Crystal record: C4N5Te3 (P-1)

This crystal was modelled from C4N5S3 (P-1) by replacing S by Te.

The DFT code relaxed the cell in r2SCAN+D3(BJ), with the DFT code's soft PAW datasets, plane waves to 500 eV, Gaussian smearing of 0.1 eV. A copy was also relaxed with the hybrid HSE06+D3(BJ).

Computing times, on virtual CPUs of a shared AMD EPYC server
Method | k-points | One run
r2SCAN+D3(BJ) | 8×4×4 | 2.4 min on 2 CPUs
r2SCAN+D3(BJ)-ATM+SOC | 8×4×4 | 2.2 min on 8 CPUs
HSE06+D3(BJ) | 8×4×4 | 2.6 min on 12 CPUs
One run is the wall time to compute the 24-atom cell from scratch, at fixed geometry with those k-points, plus any analysis of its bands, orbitals and charges, which differs between methods.

The formation energy's elemental references include diamond-cubic C. HSE06+D3(BJ): In tests on layered crystals, this functional made a layer's own lattice about 1% too small, and put the layers about 3% too close. HSE06+D3(BJ) tends to make a metal's bands too wide and its moments too large, so a GGA is often nearer to measurement. The density of states is a broadened average over interpolated bands, and can be 20% or more from the value at the Fermi level itself.

data_C4N5Te3
_symmetry_space_group_name_H-M 'P-1'
_symmetry_Int_Tables_number 2
_cell_length_a 4.39
_cell_length_b 9.083
_cell_length_c 10.219
_cell_angle_alpha 101.73
_cell_angle_beta 94.13
_cell_angle_gamma 97.77
loop_
_atom_site_label
_atom_site_fract_x
_atom_site_fract_y
_atom_site_fract_z
C1 0.3741 0.2868 0.7857
C2 0.3591 0.8909 0.1546
C3 0.5103 0.0002 0.719
C4 0.2483 0.1845 0.6617
N1 0.4339 0.7496 0.1245
N2 0.3119 0.0439 0.6305
N3 0.0011 0.5273 0.3486
N4 0.1712 0.9388 0.0717
N5 0.4138 0.1369 0.3022
Te1 0.7593 0.4983 0.1747
Te2 0.023 0.7259 0.4714
Te3 0.1299 0.158 0.1428

Property | Method and value
Formation energy (eV/atom) | r2SCAN+D3(BJ) gives 0.542, HSE06+D3(BJ) gives 0.638
Volume per atom (Å³) | r2SCAN+D3(BJ) gives 16.39, HSE06+D3(BJ) gives 15.66
Density of states within 0.4 eV of E_F (states/eV per atom) | r2SCAN+D3(BJ) gives 0.19, HSE06+D3(BJ) gives 0.16

It has no band gap in r2SCAN+D3(BJ), and the states at the Fermi level are mainly N p and Te p. It has none in HSE06+D3(BJ) either.

In r2SCAN+D3(BJ) it is unstable against its elements.